CaNiOTe (P4/nmm)

The starting structure is a calculated one from the Open Quantum Materials Database.

Method
VASP relaxed the cell in r2SCAN, with PBE PAW potentials (O, Ca_sv, Ni, Te), a 520 eV cutoff, Gaussian smearing of 0.1 eV. A copy was also relaxed with PBEsol (VASP) and the machine-learned potential PET-OMat-S.

Computing times, on virtual CPUs of a shared Intel Xeon server
Method | k-points | One run
r2SCAN (VASP) | 10×10×3 | not given
r2SCAN (GPAW) | 10×10×3 | 6.7 min on 8 CPUs
PBEsol (VASP) | 10×10×3 | not given
LAK (VASP) | 10×10×3 | not given
MS-PBEl (VASP) | 10×10×3 | not given
PET-OMat-S | n/a | under 1 s on 1 CPU
PBEsol+DMFT (w2dynamics) | 10×10×4 | not given
One run is the wall time to compute the 8-atom cell from scratch, at fixed geometry with those k-points, plus any analysis of its bands, orbitals and charges, which differs between methods. DMFT's k-points and times are for primitive cells, which can have fewer atoms, and one run covers its bands and all the iterations of its loop.

A machine-learned potential finds that this structure, once disturbed, distorts and gains at least 145 meV per atom. The properties listed below are for a state with no moment on Ni. The density of states is a broadened average over interpolated bands, and can be 20% or more from the value at the Fermi level itself.

Structure
Tetragonal, P4/nmm (No. 129, origin choice 1), with a = 3.873 Å, c = 11.617 Å
O 2a (0, 0, 0)
Ca 2c (1/2, 0, 0.0867)
Ni 2c (0, 1/2, 0.4080)
Te 2c (1/2, 0, 0.3783)

Stability
At 0 K, PET-OMat-S finds a vibration that is very soft or unstable.

Properties
Formation energy (eV/atom): r2SCAN gives −1.214, PBEsol gives −1.151
Volume per atom (Å³): r2SCAN gives 21.78, PBEsol gives 21.01, PET-OMat-S gives 22.16
Density of states at E_F (states/eV per atom): r2SCAN gives 0.84, PBEsol gives 0.79

It has no band gap in r2SCAN, and the states at the Fermi level are mainly Ni d and O p. The hybrid HSE06 in the program VASP has no result, as it failed a test of convergence. Dynamical mean-field theory (PBEsol+DMFT in w2dynamics; U = 8.9 eV and J = 0.93 eV on Ni d; a static U of 8 eV on O p and 2 eV on Te p) describes the paramagnet at 600 K. Such results depend on U and J, and some true Mott insulators stay metals. The paramagnet is a Fermi liquid. It has a mass enhancement of 1.6 and no large unscreened d moment.